Relaxed structures: CoMoN2

In CoMoN2, every Mo atom was replaced by Cr or W. Each began in the structure of CoMoN2, and the atoms and the lattice relaxed within its symmetry.

CoMoN2 (P63mc), spin-polarized, relaxed in r2SCAN (our DFT code):
{"group": "P6_3mc", "cell": {"a": 2.888, "c": 11.391}, "sites": [["Co", "2b", "1/3", "2/3", 0.9991], ["Mo", "2b", "1/3", "2/3", 0.2288], ["N", "2b", "1/3", "2/3", 0.6138], ["N", "2b", "1/3", "2/3", 0.8357]]}

CoMoN2 (P63mc), spin-polarized, relaxed in LDA (VASP):
{"group": "P6_3mc", "cell": {"a": 2.807, "c": 11.084}, "sites": [["Co", "2b", "1/3", "2/3", 0.0056], ["Mo", "2b", "1/3", "2/3", 0.2286], ["N", "2b", "1/3", "2/3", 0.6031], ["N", "2b", "1/3", "2/3", 0.8401]]}

CoMoN2 (P63mc), spin-polarized, relaxed in HSE06 (our DFT code):
{"group": "P6_3mc", "cell": {"a": 2.882, "c": 11.43}, "sites": [["Co", "2b", "1/3", "2/3", 0.9981], ["Mo", "2b", "1/3", "2/3", 0.2288], ["N", "2b", "1/3", "2/3", 0.6161], ["N", "2b", "1/3", "2/3", 0.8344]]}

CoCrN2 (P63mc), relaxed in PBEsol (our DFT code):
{"group": "P6_3mc", "cell": {"a": 2.65, "c": 10.852}, "sites": [["Co", "2b", "1/3", "2/3", 0.0024], ["Cr", "2b", "1/3", "2/3", 0.2271], ["N", "2b", "1/3", "2/3", 0.6131], ["N", "2b", "1/3", "2/3", 0.8348]]}

CoCrN2 (P63mc), relaxed in HSE06 (our DFT code) (doubtful: a missing or small moment may come from starting with too little spin, or none):
{"group": "P6_3mc", "cell": {"a": 2.647, "c": 10.807}, "sites": [["Co", "2b", "1/3", "2/3", 0.0013], ["Cr", "2b", "1/3", "2/3", 0.2268], ["N", "2b", "1/3", "2/3", 0.6161], ["N", "2b", "1/3", "2/3", 0.8332]]}

CoWN2 (P63mc), spin-polarized, not the ground state, relaxed in PBEsol (our DFT code):
{"group": "P6_3mc", "cell": {"a": 2.858, "c": 11.339}, "sites": [["Co", "2b", "1/3", "2/3", 0.0024], ["N", "2b", "1/3", "2/3", 0.6103], ["N", "2b", "1/3", "2/3", 0.8366], ["W", "2b", "1/3", "2/3", 0.2281]]}

CoWN2 (P63mc), spin-polarized, not the ground state, relaxed in LDA (VASP) (doubtful):
{"group": "P6_3mc", "cell": {"a": 2.827, "c": 11.145}, "sites": [["Co", "2b", "1/3", "2/3", 0.005], ["N", "2b", "1/3", "2/3", 0.6048], ["N", "2b", "1/3", "2/3", 0.8396], ["W", "2b", "1/3", "2/3", 0.228]]}

CoWN2 (P63mc), spin-polarized, not the ground state, relaxed in HSE06 (our DFT code):
{"group": "P6_3mc", "cell": {"a": 2.893, "c": 11.49}, "sites": [["Co", "2b", "1/3", "2/3", 0.9977], ["N", "2b", "1/3", "2/3", 0.6165], ["N", "2b", "1/3", "2/3", 0.8343], ["W", "2b", "1/3", "2/3", 0.2289]]}

CoCrN2 (P63mc), held on the lattice of CoMoN2, spin-polarized, relaxed in r2SCAN (our DFT code):
{"group": "P6_3mc", "cell": {"a": 2.888, "c": 11.392}, "sites": [["Co", "2b", "1/3", "2/3", 0.9983], ["Cr", "2b", "1/3", "2/3", 0.2282], ["N", "2b", "1/3", "2/3", 0.6218], ["N", "2b", "1/3", "2/3", 0.8292]]}

CoCrN2 (P63mc), held on the lattice of CoMoN2, spin-polarized, relaxed in PBEsol (our DFT code):
{"group": "P6_3mc", "cell": {"a": 2.824, "c": 11.16}, "sites": [["Co", "2b", "1/3", "2/3", 0.0048], ["Cr", "2b", "1/3", "2/3", 0.2275], ["N", "2b", "1/3", "2/3", 0.6129], ["N", "2b", "1/3", "2/3", 0.8322]]}

CoCrN2 (P63mc), held on the lattice of CoMoN2, spin-polarized, relaxed in HSE06 (our DFT code):
{"group": "P6_3mc", "cell": {"a": 2.882, "c": 11.43}, "sites": [["Co", "2b", "1/3", "2/3", 0.9957], ["Cr", "2b", "1/3", "2/3", 0.2298], ["N", "2b", "1/3", "2/3", 0.625], ["N", "2b", "1/3", "2/3", 0.8269]]}
